Relaxed structures: In2AlAsBi2

In In2AlAsBi2 at 2 GPa, every Al atom was replaced by B or Ga. Each began in the structure of In2AlAsBi2, and the atoms and the lattice relaxed at 2 GPa within its symmetry.

In2BAsBi2 (P3m1), at 2 GPa, relaxed in PBEsol (VASP):
{"group": "P3m1", "cell": {"a": 4.185, "c": 10.852}, "sites": [["As", "1b", "1/3", "2/3", 0.1222], ["B", "1b", "1/3", "2/3", 0.3111], ["Bi", "1a", 0, 0, 0.7699], ["Bi", "1c", "2/3", "1/3", 0.3754], ["In", "1a", 0, 0, 0.0331], ["In", "1c", "2/3", "1/3", 0.6384]]}

In2GaAsBi2 (P3m1), at 2 GPa, relaxed in PBEsol (VASP):
{"group": "P3m1", "cell": {"a": 4.437, "c": 10.947}, "sites": [["As", "1b", "1/3", "2/3", 0.0934], ["Bi", "1a", 0, 0, 0.7622], ["Bi", "1c", "2/3", "1/3", 0.397], ["Ga", "1b", "1/3", "2/3", 0.3163], ["In", "1a", 0, 0, 0.0239], ["In", "1c", "2/3", "1/3", 0.6572]]}
